Crystal record: XeF2 (Fm-3m)

XeF2 was built from XeF2 (I4/mmm) by relaxing it anew from the fluorite structure.

How was it computed?
r2SCAN+D3(BJ): meta-GGA DFT (our DFT code), gave the structure
HSE06+D3(BJ): hybrid DFT (our DFT code), at the r2SCAN+D3(BJ) geometry

Computing times, on virtual CPUs of a shared AMD EPYC server
Method | k-points | One run
r2SCAN+D3(BJ) (our DFT code) | 12×12×12 | 21 s on 1 CPU
r2SCAN+D3(BJ) (VASP) | 12×12×12 | not given
r2SCAN+D4 (our DFT code) | 12×12×12 | 11 s on 1 CPU
HLE17 (VASP) | 12×12×12 | not given
HSE06+D3(BJ) (our DFT code) | 11×11×11 | 23 s on 6 CPUs
HSE03 (our DFT code) | 11×11×11 | 21 s on 6 CPUs
One run is the wall time to compute the 3-atom cell from scratch, at fixed geometry with those k-points, plus any analysis of its bands, orbitals and charges, which differs between methods.

A machine-learned potential finds that this structure, once disturbed, distorts and gains at least 556 meV per atom. The Fermi velocity is from interpolated bands, which at times puts it 10 to 20% too low. HSE06+D3(BJ) tends to make a metal's bands too wide and its moments too large, so a GGA is often nearer to measurement. The density of states is a broadened average over interpolated bands, and can be 20% or more from the value at the Fermi level itself. A review of the runs doubts the formation energy, density of states and mean Fermi velocity, as a missing or small moment may come from starting with too little spin, or none.

Where are the atoms?
The crystal is cubic (Fm-3m). Its primitive cell in extended XYZ format, in Å:
3
Lattice="0 3.1029 3.1029 3.1029 0 3.1029 3.1029 3.1029 0" pbc="T T T"
Xe 0 0 0
F 1.551 1.551 1.551
F 4.654 4.654 4.654

What does the calculation predict?
Formation energy (eV/atom): r2SCAN+D3(BJ) gives 0.282
Volume per atom (Å³): r2SCAN+D3(BJ) gives 19.92
Density of states at E_F (states/eV per atom): r2SCAN+D3(BJ) gives 2.13, HSE06+D3(BJ) gives 1.74
Mean Fermi velocity (10⁵ m/s): r2SCAN+D3(BJ) gives 1.7, HSE06+D3(BJ) gives 2.1

It has no band gap in r2SCAN+D3(BJ), and the states at the Fermi level are mainly Xe p and F p. It has none in HSE06+D3(BJ) or HSE03 either. rVV10 in our DFT code disagrees on the formation energy, giving −0.024 eV/atom. The hybrid HSE06+D3(BJ) in the program VASP has no result, as it failed a test of convergence. The hybrid HSE03 in the program VASP has no result, as it failed a test of convergence.

What has been measured?
A sample of this composition has been made, with a cell that fits I4/mmm (Elliott et al., 2010).

What is known of its stability?
At 0 K, rVV10 in our DFT code finds it unstable, with imaginary vibration at the zone centre (down to 314i cm⁻¹). In r2SCAN+D3(BJ) another structure, of space group I4/mmm, lies 891 meV/atom lower.